W3V2C5 (P-6m2)

W3V2C5 was modelled from W3Mo2C5 (P-6m2; itself made from WC by substitution) by replacing Mo by V.

How was it computed?
The geometry is from r2SCAN (our DFT code, 500 eV cutoff) under symmetry constraints. Values from the hybrid HSE06 (our DFT code) follow a separate relaxation.

Computing times, on virtual CPUs of a shared AMD EPYC server
Method | k-points | One run
r2SCAN (our DFT code) | 12×12×2 | 38 s on 1 CPU
r2SCAN+SOC (our DFT code) | 12×12×2 | 82 s on 1 CPU
r2SCAN-L (VASP) | 12×12×2 | not given
HSE06 (our DFT code) | 11×11×2 | 36 s on 4 CPUs
PBEsol+DMFT (w2dynamics) | 20×20×4 | not given
One run is the wall time to compute the 10-atom cell from scratch, at fixed geometry with those k-points, plus any analysis of its bands, orbitals and charges, which differs between methods. DMFT's k-points and times are for primitive cells, which can have fewer atoms, and one run covers its bands and all the iterations of its loop.

The formation energy's elemental references include diamond-cubic C. The resistivity is only the part that phonons cause in a perfect, ordered crystal, by the Boltzmann equation with harmonic phonons and no thermal expansion. In tests, half of 74 compounds measured 1.1 to 2 times r2SCAN's value, or 1.2 to 2.1 times PBEsol's, in part from their defects. A quarter measured more, carbides often several times as much, and a few about a third less than was computed. Spin-orbit coupling is left out, and can matter with W: in tests with Ta, W, Re, Ir and Pt, leaving it out put the resistivity 4 to 36% low. With a mean free path under about 3 nm a real metal's resistivity begins to saturate. That is left out, and may be why PBEsol puts titanium's and vanadium's about 25% high. Vanadium's is 60% high in r2SCAN, which makes its coupling too strong. The mean over directions is the inverse of the mean conductivity, and is near a polycrystal's value. HSE06 tends to make a metal's bands too wide and its moments too large, so a GGA is often nearer to measurement.

Where are the atoms?
The crystal is hexagonal (P-6m2). Its primitive cell in POSCAR format:
W3V2C5
1.0
2.8893 0 0
-1.4446 2.5022 0
0 0 13.7941
C V W
5 2 3
Direct
0.6667 0.3333 0.1018
0.6667 0.3333 0.2959
0.6667 0.3333 0.5
0.6667 0.3333 0.7041
0.6667 0.3333 0.8982
0 0 0.1983
0 0 0.8017
0 0 0
0 0 0.3966
0 0 0.6034

What is known of its stability?
At 0 K, r2SCAN finds no imaginary vibration in a supercell of 500 atoms.

What does the calculation predict?
Property | r2SCAN | HSE06
Formation energy (eV/atom) | −0.215 | −0.177
Volume per atom (Å³) | 9.97 | 9.81
Resistivity from phonons at 300 K (mean over directions), in μΩ cm | 62.3 | n/a

It has no band gap in r2SCAN, and the states at the Fermi level are mainly V d and W d. It has none in HSE06 either. PBEsol in our DFT code disagrees on the resistivity from phonons at 300 K (mean over directions), giving 42.1 μΩ cm. Dynamical mean-field theory (PBEsol+DMFT in w2dynamics; U = 4.9 eV and J = 0.64 eV on V d) describes the paramagnet at 600 K. Such results depend on U and J. The paramagnet is a Fermi liquid. It has a mass enhancement of 1.2 and no large unscreened d moment.